Relaxed structures: AlSb

In AlSb, every Al atom was replaced by Ga or In. Each began in the structure of AlSb, and the atoms and the lattice relaxed within its symmetry.

GaSb (F-43m), held on the lattice of AlSb, relaxed in PBEsol (VASP):
{"group": "F-43m", "cell": {"a": 6.169}, "sites": [["Ga", "4a", 0, 0, 0], ["Sb", "4c", 0.25, 0.25, 0.25]]}
